Relaxed structures from a DFT study of interstitial P in Dy2O3 (Ia-3)

They can include metastable forms and reference structures, such as a clean host or a free molecule. Learned potentials proposed many of the starting structures, and made any amorphous part.

A periodic cell (Dy32O48P, charge -3), relaxed in r2SCAN:
81
Lattice="0 0 -10.5989 0 10.5989 0 10.5989 0 0" pbc="T T T"
Dy 0.072 5.335 -10.577
Dy 5.38 5.27 -10.585
Dy 8.074 7.662 -10.562
Dy 2.751 2.991 -10.512
Dy 0.173 0.121 -10.367
O 4.018 1.363 -9.656
O 1.591 6.642 -9.571
O 6.892 3.914 -9.548
O 9.245 9.294 -9.526
O 4.442 8.939 -9.386
O 6.794 0.909 -9.318
O 6.46 6.778 -9.252
O 1.622 9.367 -9.27
O 9.467 1.691 -9.228
O 1.094 3.868 -9.227
O 3.997 4.29 -9.09
O 9.337 6.407 -9.061
Dy 5.539 2.513 -8.205
Dy 0.117 8.091 -8.223
Dy 3.371 10.469 -8.109
Dy 2.375 5.317 -7.941
Dy 7.644 5.352 -7.943
Dy 8.297 0.18 -7.779
Dy 10.499 2.844 -7.649
Dy 5.401 7.895 -7.617
P 1.169 0.676 -7.331
O 3.961 6.365 -6.781
O 6.774 9.391 -6.849
O 4.15 1.499 -6.748
O 6.804 1.471 -6.747
O 6.279 4.03 -6.733
O 9.185 4.383 -6.708
O 1.12 6.835 -6.645
O 9.52 9.059 -6.567
O 4.006 9.198 -6.376
O 1.506 3.966 -6.338
O 6.831 6.665 -6.308
O 9.289 1.505 -6.117
Dy 5.546 0.169 -5.471
Dy 2.659 2.284 -5.363
Dy 7.829 2.935 -5.407
Dy 5.307 5.325 -5.296
Dy 2.72 7.7 -5.314
Dy 7.975 8.247 -5.271
Dy 10.55 0.005 -5.171
Dy 0.041 5.311 -5.25
O 3.809 3.924 -4.276
O 9.159 6.661 -4.206
O 1.557 9.231 -4.193
O 6.885 1.414 -4.071
O 3.993 1.07 -3.874
O 1.121 1.501 -3.897
O 9.641 3.825 -3.883
O 4.285 6.831 -3.931
O 6.415 9.158 -3.945
O 6.675 4.28 -3.793
O 1.44 6.364 -3.776
O 9.26 9.482 -3.718
Dy 5.321 2.633 -2.996
Dy 0.075 7.962 -2.941
Dy 2.386 0.024 -2.653
Dy 3.045 5.279 -2.659
Dy 8.348 5.272 -2.655
Dy 7.701 0.002 -2.623
Dy 5.403 7.937 -2.357
Dy 0.073 2.664 -2.288
O 4.008 9.506 -1.595
O 9.34 1.049 -1.463
O 1.452 4.272 -1.467
O 6.764 6.345 -1.483
O 6.37 1.486 -1.412
O 4.313 3.785 -1.356
O 1.101 9.161 -1.375
O 9.62 6.805 -1.348
O 3.922 6.607 -1.101
O 6.904 9.189 -1.09
O 1.609 1.406 -1.018
O 9.18 3.951 -1.043
Dy 7.978 2.308 -0.063
Dy 2.729 8.223 -0.106
Dy 5.415 10.564 -0.102

A periodic cell (Dy32O48P, charge -1), relaxed in r2SCAN:
81
Lattice="0 0 -10.5989 0 10.5989 0 10.5989 0 0" pbc="T T T"
Dy 2.775 2.999 -10.553
Dy 5.36 5.304 -10.564
Dy 8.034 7.636 -10.589
Dy 0.005 0.138 -10.539
O 3.997 1.389 -9.589
O 9.211 9.253 -9.573
O 6.86 3.944 -9.541
O 1.549 6.746 -9.524
O 6.788 0.949 -9.309
O 9.429 1.757 -9.299
O 1.144 3.891 -9.27
O 4.379 9.048 -9.279
O 6.433 6.806 -9.237
O 3.997 4.298 -9.093
O 9.313 6.369 -9.085
O 1.567 9.615 -9.01
Dy 5.566 2.544 -8.181
Dy 10.59 7.98 -8.197
Dy 3.405 10.572 -7.983
Dy 2.393 5.322 -7.949
Dy 7.639 5.35 -7.944
P 0.849 0.145 -7.821
Dy 8.297 0.141 -7.832
Dy 10.552 2.834 -7.754
Dy 5.392 7.914 -7.592
O 9.247 4.319 -6.809
O 3.967 6.363 -6.763
O 6.762 9.402 -6.822
O 6.879 1.458 -6.733
O 4.112 1.57 -6.673
O 6.336 4.012 -6.7
O 1.114 6.803 -6.646
O 9.46 8.947 -6.522
O 1.525 3.865 -6.394
O 9.563 1.435 -6.287
O 6.83 6.66 -6.307
O 3.985 9.24 -6.323
Dy 5.589 0.182 -5.428
Dy 7.924 2.901 -5.429
Dy 0.052 5.287 -5.276
Dy 5.35 5.327 -5.283
Dy 2.737 7.658 -5.3
Dy 2.735 2.39 -5.21
Dy 7.934 8.212 -5.225
Dy 10.595 10.441 -5.175
O 3.832 3.956 -4.229
O 9.193 6.644 -4.213
O 1.582 9.207 -4.177
O 6.954 1.421 -4.073
O 1.127 1.455 -3.973
O 9.647 3.799 -3.934
O 4.3 6.829 -3.909
O 6.396 9.187 -3.915
O 4.026 1.108 -3.808
O 6.732 4.255 -3.84
O 1.448 6.34 -3.793
O 9.297 9.488 -3.71
Dy 5.385 2.663 -2.974
Dy 0.092 7.919 -2.922
Dy 8.346 5.273 -2.676
Dy 2.405 0.024 -2.638
Dy 3.06 5.327 -2.622
Dy 7.691 10.592 -2.611
Dy 0.078 2.677 -2.33
Dy 5.376 7.967 -2.331
O 9.318 1.077 -1.499
O 1.458 4.273 -1.496
O 6.734 6.342 -1.51
O 3.982 9.527 -1.53
O 6.363 1.479 -1.41
O 4.336 3.829 -1.359
O 9.613 6.8 -1.358
O 1.097 9.151 -1.299
O 9.201 3.963 -1.077
O 6.872 9.197 -1.064
O 1.586 1.401 -1.038
O 3.858 6.692 -1.026
Dy 7.937 2.379 -0.086
Dy 5.405 10.594 -0.07
Dy 0.084 5.345 -0.017
Dy 2.734 8.286 -0.021

A periodic cell (Dy32O48P, charge -2, atomic moments summing to 0.8 μB), relaxed in r2SCAN:
81
Lattice="0 0 -10.5989 0 10.5989 0 10.5989 0 0" pbc="T T T"
Dy 0.077 5.342 -10.587
Dy 5.372 5.288 -10.575
Dy 8.06 7.654 -10.571
Dy 2.764 2.996 -10.535
Dy 0.101 0.128 -10.437
O 4.011 1.378 -9.627
O 1.576 6.683 -9.552
O 6.875 3.929 -9.545
O 9.225 9.285 -9.54
O 6.791 0.93 -9.311
O 9.443 1.732 -9.256
O 4.427 8.996 -9.335
O 1.115 3.868 -9.242
O 6.45 6.792 -9.245
O 1.618 9.459 -9.185
O 3.995 4.294 -9.093
O 9.329 6.399 -9.069
Dy 5.549 2.529 -8.194
Dy 0.073 8.063 -8.212
Dy 3.395 10.509 -8.062
Dy 2.381 5.318 -7.947
Dy 7.644 5.352 -7.946
Dy 8.298 0.168 -7.798
Dy 10.521 2.838 -7.69
P 0.974 0.4 -7.585
Dy 5.399 7.902 -7.605
O 9.216 4.351 -6.762
O 3.963 6.362 -6.772
O 6.769 9.396 -6.835
O 4.111 1.529 -6.718
O 6.827 1.465 -6.737
O 6.305 4.023 -6.718
O 1.118 6.815 -6.647
O 9.492 9.008 -6.54
O 1.509 3.899 -6.368
O 3.997 9.218 -6.352
O 6.831 6.662 -6.307
O 9.4 1.493 -6.169
Dy 5.565 0.171 -5.449
Dy 7.87 2.918 -5.414
Dy 2.707 2.34 -5.278
Dy 0.044 5.3 -5.264
Dy 5.328 5.326 -5.291
Dy 2.727 7.679 -5.312
Dy 7.955 8.23 -5.25
Dy 10.561 10.525 -5.159
O 3.815 3.93 -4.259
O 9.176 6.652 -4.21
O 1.565 9.225 -4.194
O 6.917 1.417 -4.07
O 1.125 1.481 -3.944
O 9.641 3.815 -3.907
O 4.292 6.829 -3.922
O 6.407 9.173 -3.93
O 4.009 1.089 -3.842
O 6.697 4.269 -3.813
O 1.445 6.352 -3.787
O 9.278 9.484 -3.712
Dy 5.356 2.646 -2.981
Dy 0.085 7.939 -2.931
Dy 8.347 5.273 -2.663
Dy 2.394 0.022 -2.643
Dy 7.7 0 -2.615
Dy 3.053 5.303 -2.64
Dy 0.074 2.671 -2.308
Dy 5.393 7.951 -2.343
O 3.997 9.516 -1.567
O 9.335 1.061 -1.473
O 1.454 4.275 -1.479
O 6.753 6.345 -1.493
O 6.37 1.484 -1.411
O 4.324 3.807 -1.36
O 9.618 6.801 -1.352
O 1.101 9.154 -1.345
O 9.192 3.956 -1.059
O 3.897 6.645 -1.068
O 6.891 9.195 -1.079
O 1.601 1.407 -1.034
Dy 7.96 2.344 -0.072
Dy 2.734 8.255 -0.064
Dy 5.414 10.579 -0.089

A periodic cell (Dy64O96P, charge -3), relaxed in r2SCAN:
161
Lattice="-10.5989 -10.5989 0 -10.5989 0 -10.5989 0 -10.5989 -10.5989" pbc="T T T"
O -12.097 -11.987 -20.174
O -14.829 -14.447 -19.862
O -17.27 -16.934 -19.74
Dy -13.638 -15.882 -18.553
Dy -12.879 -10.612 -18.56
Dy -15.836 -13.309 -18.214
Dy -10.589 -7.961 -18.213
O -17.274 -14.84 -17.395
O -14.486 -11.647 -17.418
O -9.282 -9.58 -17.405
O -17.156 -19.669 -17.308
O -14.997 -17.162 -17.32
O -11.621 -12.106 -17.283
O -19.709 -17.276 -16.96
O -12.098 -9.239 -16.955
O -14.393 -14.477 -16.928
Dy -13.435 -18.28 -16.011
Dy -21.18 -15.907 -15.918
Dy -10.624 -15.906 -15.856
Dy -15.919 -15.849 -15.866
Dy -18.554 -13.55 -15.916
Dy -13.214 -12.906 -15.898
Dy -15.853 -10.63 -15.899
Dy -10.589 -10.606 -15.902
Dy -7.973 -8.279 -15.879
O -9.085 -11.963 -14.864
O -14.363 -9.253 -14.876
O -17.415 -17.245 -14.831
O -12.093 -14.508 -14.82
O -14.402 -19.785 -14.665
O -11.626 -17.362 -14.486
O -16.982 -14.35 -14.502
O -14.813 -12.115 -14.524
O -9.574 -9.125 -14.518
O -11.628 -6.832 -14.546
O -14.564 -16.915 -14.387
O -19.822 -14.883 -14.413
O -9.207 -14.831 -14.387
O -11.947 -11.646 -14.409
O -6.661 -9.506 -14.426
Dy -15.909 -18.543 -13.551
Dy -10.575 -13.225 -13.564
Dy -8.267 -10.589 -13.254
Dy -2.984 -10.614 -13.256
Dy -12.9 -5.334 -13.274
Dy -18.207 -15.893 -13.235
Dy -12.902 -15.915 -13.249
Dy -13.547 -10.613 -13.236
Dy -5.269 -13.273 -12.979
Dy -10.581 -18.53 -12.926
Dy -15.87 -13.261 -12.903
Dy -10.591 -7.978 -12.891
O -6.627 -11.671 -12.168
O -11.945 -20.151 -12.112
O -9.205 -16.944 -12.093
O -14.508 -14.856 -12.07
O -17.279 -11.689 -12.149
O -11.928 -9.58 -12.066
O -14.881 -9.148 -12.071
O -9.213 -6.354 -12.093
O -11.623 -14.395 -11.952
O -20.161 -12.112 -11.974
O -9.533 -12.052 -11.992
O -11.642 -3.825 -11.988
O -4.226 -9.092 -11.936
O -6.348 -6.782 -11.931
O -6.746 -14.601 -11.732
O -14.379 -11.988 -11.663
O -3.763 -12.017 -11.69
O -12.079 -6.672 -11.68
O -12.075 -17.271 -11.628
O -17.372 -14.533 -11.624
O -9.059 -9.2 -11.64
Dy -7.917 -12.981 -10.696
Dy -5.217 -10.636 -10.685
Dy -13.292 -8.311 -10.664
Dy -7.914 -18.224 -10.582
Dy -15.871 -15.889 -10.593
Dy -10.575 -15.884 -10.576
Dy -13.18 -13.533 -10.558
Dy -18.547 -12.913 -10.615
Dy -15.916 -10.611 -10.646
Dy -2.611 -8.298 -10.612
Dy -15.889 -5.361 -10.616
Dy -10.592 -5.301 -10.626
Dy -13.239 -3.025 -10.624
Dy -7.936 -7.614 -10.55
Dy -10.484 -10.503 -10.38
O -6.642 -9.232 -9.674
O -9.054 -14.585 -9.578
O -17.38 -9.259 -9.564
O -14.385 -6.708 -9.559
O -3.765 -6.676 -9.564
O -9.096 -3.92 -9.565
O -12.003 -11.917 -9.527
O -6.179 -12.245 -9.374
O -16.958 -12.118 -9.259
O -14.506 -9.662 -9.326
O -9.551 -17.424 -9.23
O -14.812 -14.404 -9.236
O -9.025 -11.829 -9.248
O -1.021 -9.119 -9.238
O -11.789 -8.949 -9.231
O -9.559 -6.722 -9.245
O -11.921 -14.807 -9.063
O -3.882 -9.587 -9.118
O -6.649 -6.351 -9.067
O -11.956 -4.268 -9.123
O -9.245 -1.059 -9.123
Dy -5.245 -7.959 -8.332
Dy -10.596 -2.667 -8.306
Dy -10.538 -13.129 -8.232
Dy -15.77 -8.087 -8.189
Dy -7.23 -10.732 -8.104
Dy -8.257 -15.913 -7.968
Dy -18.236 -10.603 -7.956
Dy -2.955 -5.289 -7.961
Dy -8.301 -5.298 -7.94
Dy -13.008 -10.424 -7.79
Dy -10.77 -7.765 -7.668
Dy -5.314 -2.67 -7.634
P -9.389 -9.863 -7.283
O -14.521 -11.827 -6.839
O -1.361 -6.359 -6.81
O -6.682 -4.273 -6.8
O -9.537 -14.405 -6.666
O -6.234 -9.151 -6.716
O -14.488 -9.139 -6.743
O -4.226 -6.823 -6.702
O -12.076 -6.225 -6.718
O -9.545 -3.786 -6.675
O -11.741 -12.127 -6.591
O -6.658 -12.043 -6.354
O -6.783 -1.36 -6.39
O -9.131 -6.644 -6.338
O -3.813 -4.009 -6.349
O -11.97 -9.11 -6.156
Dy -15.747 -10.429 -5.472
Dy -7.959 -8.337 -5.389
Dy -13.295 -12.976 -5.303
Dy -2.636 -7.624 -5.32
Dy -5.309 -5.344 -5.346
Dy -7.927 -2.969 -5.316
Dy -10.719 -10.603 -5.191
O -6.803 -6.714 -4.309
O -1.487 -3.982 -4.264
O -9.109 -11.999 -4.203
O -6.323 -3.839 -3.975
O -4.262 -1.457 -3.97
O -6.663 -9.596 -3.86
O -9.505 -9.098 -3.928
O -3.927 -6.372 -3.831
O -12.009 -11.742 -3.73
Dy -5.306 -7.988 -3.051
Dy -10.593 -13.285 -2.993
Dy -8.283 -10.608 -2.673
Dy -7.594 -5.342 -2.689
O -3.902 -4.279 -1.53
O -6.329 -6.852 -1.411
O -9.082 -9.248 -1.044
Dy -10.588 -10.609 -0.027

A periodic cell (Dy64O96P, charge -1), relaxed in r2SCAN:
161
Lattice="-10.5989 -10.5989 0 -10.5989 0 -10.5989 0 -10.5989 -10.5989" pbc="T T T"
O -12.053 -11.991 -20.21
O -14.855 -14.405 -19.832
O -17.255 -16.947 -19.742
Dy -12.955 -10.643 -18.632
Dy -13.599 -15.895 -18.545
Dy -15.897 -13.248 -18.217
Dy -10.598 -7.949 -18.206
O -17.249 -14.839 -17.405
O -14.546 -11.658 -17.405
O -9.247 -9.57 -17.448
O -16.936 -19.707 -17.277
O -14.863 -17.395 -17.273
O -11.67 -12.112 -17.289
O -19.529 -17.21 -17.147
O -12.267 -9.285 -17.147
O -14.402 -14.53 -16.946
Dy -13.252 -18.204 -15.905
Dy -21.111 -15.949 -15.935
Dy -15.901 -15.897 -15.899
Dy -18.538 -13.59 -15.909
Dy -13.256 -12.906 -15.909
Dy -15.894 -10.6 -15.899
Dy -5.299 -10.595 -15.896
Dy -10.684 -10.545 -15.931
Dy -7.942 -8.235 -15.943
O -14.381 -19.826 -14.865
O -12.1 -14.528 -14.871
O -9.132 -12.036 -14.856
P -10.603 -7.944 -14.931
O -17.369 -17.271 -14.846
O -14.426 -9.226 -14.847
O -9.303 -9.35 -14.622
O -11.89 -6.551 -14.622
O -11.644 -17.393 -14.542
O -16.941 -14.409 -14.526
O -14.854 -12.088 -14.527
O -14.516 -16.938 -14.416
O -9.238 -14.878 -14.407
O -19.807 -14.846 -14.413
O -11.988 -11.65 -14.413
O -6.6 -9.573 -14.376
Dy -15.886 -18.551 -13.594
Dy -10.606 -13.246 -13.61
Dy -18.226 -15.921 -13.252
Dy -12.909 -15.892 -13.263
Dy -8.257 -10.659 -13.264
Dy -13.569 -10.575 -13.251
Dy -2.982 -10.595 -13.257
Dy -12.938 -5.239 -13.264
Dy -10.598 -18.548 -12.929
Dy -15.897 -13.248 -12.917
Dy -5.298 -13.249 -12.912
Dy -10.596 -7.95 -12.469
O -11.961 -20.15 -12.118
O -9.235 -16.946 -12.118
O -14.53 -14.854 -12.102
O -6.653 -11.675 -12.089
O -17.265 -11.643 -12.102
O -11.663 -14.398 -11.985
O -20.132 -12.099 -11.985
O -9.552 -12.114 -11.964
O -12.006 -9.614 -11.964
O -14.863 -9.093 -11.961
O -4.246 -9.106 -11.982
O -6.333 -6.805 -11.961
O -9.189 -6.284 -11.964
O -11.643 -3.785 -11.964
O -12.103 -17.271 -11.675
O -17.392 -14.532 -11.651
O -14.403 -11.965 -11.651
O -6.8 -14.536 -11.642
O -3.796 -11.962 -11.642
O -9.05 -9.276 -11.566
O -12.144 -6.623 -11.568
Dy -7.961 -18.21 -10.617
Dy -15.889 -15.893 -10.604
Dy -10.612 -15.904 -10.616
Dy -13.253 -13.59 -10.608
Dy -18.542 -12.906 -10.608
Dy -7.945 -12.916 -10.601
Dy -15.906 -10.603 -10.604
Dy -5.302 -10.593 -10.618
Dy -2.636 -8.287 -10.617
Dy -13.25 -2.983 -10.601
Dy -10.599 -10.663 -10.55
Dy -13.292 -8.307 -10.547
Dy -7.904 -7.591 -10.547
Dy -10.597 -5.236 -10.55
O -9.143 -14.507 -9.61
O -17.403 -9.228 -9.559
O -3.794 -6.67 -9.56
O -12.107 -11.985 -9.531
O -6.776 -9.228 -9.538
O -14.419 -6.67 -9.537
O -9.088 -3.913 -9.531
O -9.567 -17.394 -9.283
O -1.031 -9.102 -9.283
O -14.858 -14.396 -9.232
O -16.938 -12.1 -9.232
O -6.341 -12.092 -9.233
O -11.638 -9.109 -9.206
O -9.558 -6.79 -9.206
O -11.983 -14.853 -9.119
O -9.218 -11.671 -9.074
O -14.539 -9.558 -9.087
O -3.941 -9.55 -9.144
O -6.657 -6.34 -9.088
O -11.977 -4.227 -9.074
O -9.213 -1.045 -9.119
Dy -10.605 -13.273 -8.284
Dy -5.279 -7.952 -8.292
Dy -15.917 -7.947 -8.291
Dy -10.591 -2.625 -8.283
Dy -8.241 -15.854 -8.034
Dy -18.21 -10.6 -7.944
Dy -12.91 -10.603 -7.93
Dy -7.597 -10.602 -7.946
Dy -8.286 -5.296 -7.931
Dy -2.987 -5.297 -7.945
Dy -10.598 -7.949 -7.598
Dy -5.299 -2.649 -7.601
O -14.526 -11.645 -6.802
O -9.219 -9.552 -6.806
O -11.977 -6.346 -6.806
O -1.352 -6.326 -6.848
O -6.67 -4.253 -6.802
O -9.526 -14.384 -6.691
O -11.642 -12.091 -6.676
O -6.333 -9.102 -6.674
O -4.261 -6.789 -6.679
O -9.554 -3.808 -6.675
O -6.793 -11.967 -6.347
O -12.093 -9.227 -6.34
O -9.103 -6.671 -6.34
O -3.803 -3.923 -6.341
O -6.795 -1.376 -6.341
Dy -13.236 -12.905 -5.298
Dy -10.594 -10.601 -5.307
Dy -7.944 -8.293 -5.306
Dy -2.658 -7.662 -5.347
Dy -10.602 -5.297 -5.307
Dy -5.299 -5.302 -5.297
Dy -7.961 -2.993 -5.298
O -9.097 -11.969 -4.272
O -6.814 -6.671 -4.265
O -1.466 -3.864 -4.258
O -9.552 -9.104 -3.943
O -6.352 -3.799 -3.925
O -4.245 -1.5 -3.926
O -11.958 -11.62 -3.808
O -6.679 -9.559 -3.816
O -3.995 -6.326 -3.78
Dy -10.59 -13.251 -3.011
Dy -5.31 -7.946 -2.996
Dy -8.287 -10.604 -2.664
Dy -7.615 -5.303 -2.658
O -3.943 -4.225 -1.49
O -6.351 -6.793 -1.384
O -9.093 -9.226 -1.076
Dy -10.583 -10.593 -0.017
Dy -5.295 -5.306 -0.019

A periodic cell (Dy64O96P, charge +1), relaxed in r2SCAN:
161
Lattice="-10.5989 -10.5989 0 -10.5989 0 -10.5989 0 -10.5989 -10.5989" pbc="T T T"
O -12.043 -11.998 -20.151
O -14.848 -14.399 -19.825
O -17.258 -16.931 -19.7
Dy -13.605 -15.905 -18.54
Dy -12.868 -10.605 -18.539
P -9.808 -10.751 -18.359
Dy -10.694 -7.842 -18.303
Dy -15.912 -13.237 -18.216
O -9.016 -9.345 -17.924
O -17.283 -14.848 -17.391
O -14.553 -11.637 -17.396
O -14.842 -17.387 -17.275
O -16.826 -19.684 -17.246
O -11.838 -12.273 -17.189
O -19.723 -17.293 -16.96
O -14.447 -14.552 -16.946
O -12.038 -9.227 -16.927
Dy -13.246 -18.205 -15.899
Dy -21.184 -15.889 -15.894
Dy -15.921 -15.91 -15.912
Dy -18.55 -13.577 -15.901
Dy -7.907 -8.27 -15.925
Dy -13.357 -12.986 -15.843
Dy -10.72 -10.739 -15.779
O -17.43 -17.29 -14.869
O -14.394 -9.221 -14.867
O -14.372 -19.819 -14.825
O -12.107 -14.558 -14.831
O -9.129 -11.997 -14.824
O -9.555 -9.138 -14.65
O -11.664 -17.404 -14.523
O -16.939 -14.411 -14.528
O -14.907 -12.064 -14.504
O -11.637 -6.791 -14.539
O -14.552 -16.946 -14.408
O -9.219 -14.864 -14.404
O -19.818 -14.843 -14.396
O -12.001 -11.702 -14.35
O -6.667 -9.548 -14.42
Dy -15.903 -18.55 -13.586
Dy -10.593 -13.306 -13.562
Dy -18.206 -15.891 -13.257
Dy -13.603 -10.585 -13.255
Dy -8.274 -10.614 -13.269
Dy -12.89 -5.295 -13.254
Dy -12.939 -15.905 -13.245
Dy -2.987 -10.607 -13.238
Dy -10.58 -7.951 -12.95
Dy -10.596 -18.516 -12.911
Dy -5.296 -13.255 -12.91
Dy -15.905 -13.245 -12.911
O -11.991 -20.118 -12.133
O -9.216 -16.93 -12.096
O -14.55 -14.847 -12.094
O -17.267 -11.635 -12.092
O -6.663 -11.644 -12.113
O -11.95 -9.546 -12.132
O -9.216 -6.343 -12.111
O -11.664 -14.404 -11.966
O -9.551 -12.1 -11.977
O -14.817 -9.083 -11.99
O -4.298 -9.126 -11.989
O -6.347 -6.78 -11.976
O -11.638 -3.797 -11.965
O -20.16 -12.071 -11.923
O -12.103 -17.247 -11.656
O -14.38 -11.975 -11.668
O -9.089 -9.226 -11.7
O -12.054 -6.671 -11.662
O -17.434 -14.504 -11.636
O -6.785 -14.524 -11.647
O -3.792 -11.976 -11.629
Dy -10.69 -21.114 -10.656
Dy -15.83 -10.578 -10.658
Dy -7.938 -18.209 -10.591
Dy -10.596 -15.88 -10.615
Dy -13.247 -13.591 -10.598
Dy -18.517 -12.889 -10.618
Dy -7.946 -12.903 -10.607
Dy -10.586 -10.599 -10.615
Dy -5.298 -10.607 -10.586
Dy -13.204 -8.279 -10.616
Dy -2.725 -8.235 -10.645
Dy -7.949 -7.614 -10.607
Dy -10.577 -5.292 -10.628
Dy -5.316 -5.286 -10.591
Dy -13.252 -2.994 -10.605
O -9.097 -14.513 -9.558
O -12.085 -11.97 -9.569
O -17.269 -9.197 -9.603
O -6.803 -9.226 -9.562
O -14.375 -6.663 -9.574
O -3.838 -6.651 -9.559
O -9.138 -3.82 -9.508
O -9.556 -17.349 -9.252
O -16.845 -12.126 -9.252
O -1.161 -8.956 -9.323
O -14.84 -14.411 -9.225
O -6.356 -12.096 -9.231
O -11.617 -9.095 -9.244
O -9.547 -6.765 -9.24
O -9.06 -0.68 -9.165
O -11.967 -14.853 -9.103
O -9.226 -11.634 -9.118
O -14.488 -9.555 -9.119
O -3.932 -9.556 -9.097
O -6.685 -6.339 -9.114
O -11.979 -4.3 -9.1
Dy -10.59 -13.242 -8.297
Dy -5.309 -7.953 -8.289
Dy -15.835 -7.907 -8.331
Dy -10.723 -2.788 -8.197
Dy -8.292 -15.888 -7.955
Dy -12.878 -10.595 -7.956
Dy -7.618 -10.592 -7.954
Dy -2.997 -5.299 -7.957
Dy -17.765 -10.612 -7.939
Dy -8.291 -5.295 -7.946
Dy -10.59 -7.942 -7.615
Dy -5.232 -2.698 -7.574
O -14.492 -11.636 -6.795
O -9.228 -9.547 -6.795
O -11.969 -6.338 -6.796
O -1.388 -6.306 -6.79
O -6.669 -4.256 -6.798
O -9.551 -14.4 -6.672
O -11.62 -12.089 -6.671
O -6.357 -9.094 -6.675
O -4.254 -6.797 -6.676
O -9.572 -3.855 -6.65
O -9.095 -6.676 -6.352
O -6.81 -11.964 -6.349
O -12.086 -9.215 -6.349
O -3.779 -3.935 -6.333
O -6.663 -1.399 -6.286
Dy -13.207 -12.909 -5.297
Dy -10.587 -10.587 -5.296
Dy -5.308 -10.585 -5.314
Dy -7.946 -8.286 -5.3
Dy -2.646 -7.605 -5.302
Dy -10.6 -5.327 -5.275
Dy -5.299 -5.304 -5.293
Dy -7.958 -2.97 -5.319
Dy -5.22 -0.014 -5.234
O -6.787 -6.665 -4.257
O -9.091 -11.959 -4.23
O -1.474 -3.919 -4.244
O -9.552 -9.088 -3.924
O -6.347 -3.791 -3.938
O -4.211 -1.514 -3.912
O -11.954 -11.638 -3.795
O -6.672 -9.541 -3.792
O -3.914 -6.34 -3.807
Dy -10.586 -13.234 -2.977
Dy -5.297 -7.937 -3
Dy -7.597 -5.295 -2.653
Dy -8.292 -10.574 -2.64
O -3.916 -4.256 -1.501
O -6.338 -6.796 -1.371
O -9.122 -9.202 -1.043
Dy -5.297 -5.288 -0.01
